SrAgIn (P-62m)

The starting structure is a calculated one from the Alexandria database (agm002243762).

How was it computed?
Our DFT code relaxed the cell in r2SCAN, with our DFT code's soft PAW datasets, plane waves to 500 eV, Gaussian smearing of 0.1 eV. A copy was also relaxed with the hybrid HSE06 (our DFT code), PBEsol (our DFT code) and the machine-learned potential PET-MAD-S 1.6.

Computing times, on virtual CPUs of a shared AMD EPYC server
Method | k-points | One run
r2SCAN (our DFT code) | 5×5×7 | 77 s on 1 CPU
PBEsol (our DFT code) | 5×5×7 | 46 s on 1 CPU
r2SCAN+SOC (our DFT code) | 5×5×7 | 98 s on 2 CPUs
HSE06 (our DFT code) | 5×5×7 | 2.2 min on 8 CPUs
HSE12s (our DFT code) | 5×5×7 | 88 s on 8 CPUs
PET-MAD-S 1.6 | n/a | under 1 s on 1 CPU
One run is the wall time to compute the 9-atom cell from scratch, at fixed geometry with those k-points, plus any analysis of its bands, orbitals and charges, which differs between methods.

HSE06 tends to make a metal's bands too wide and its moments too large, so a GGA is often nearer to measurement. The density of states is a broadened average over interpolated bands, and can be 20% or more from the value at the Fermi level itself.

What does the calculation predict?
Property | Method and value
Formation energy (eV/atom) | r2SCAN gives −0.420, HSE06 gives −0.379, PBEsol gives −0.386, PET-MAD-S 1.6 gives −0.444
Volume per atom (Å³) | r2SCAN gives 27.17, HSE06 gives 27.80, PBEsol gives 26.14, PET-MAD-S 1.6 gives 27.16
Bulk modulus (GPa) | r2SCAN gives 43, PBEsol gives 45, PET-MAD-S 1.6 gives 39
Density of states at E_F (states/eV per atom) | r2SCAN gives 0.58, HSE06 gives 0.52, PBEsol gives 0.61
Shear modulus (GPa) | r2SCAN gives 22, PBEsol gives 23, PET-MAD-S 1.6 gives 20
Debye temperature from elasticity (K) | r2SCAN gives 206, PBEsol gives 210, PET-MAD-S 1.6 gives 195
Highest phonon at Γ (cm⁻¹) | PBEsol gives 139, PET-MAD-S 1.6 gives 131

It has no band gap in r2SCAN. It has none in HSE06 or HSE12s either. VdW-DF2 in the program VASP disagrees on the volume per atom, giving 30.67 Å³.

What is known of its stability?
At 0 K, PBEsol finds no imaginary vibration at the zone centre.

Where are the atoms?
The crystal is hexagonal, P-62m (No. 189), with a = 7.955 Å, c = 4.463 Å. Its sites are Sr 3f (0, 0.5879, 0); Ag 1a (0, 0, 0), 2d (1/3, 2/3, 1/2); In 3g (0, 0.2408, 1/2).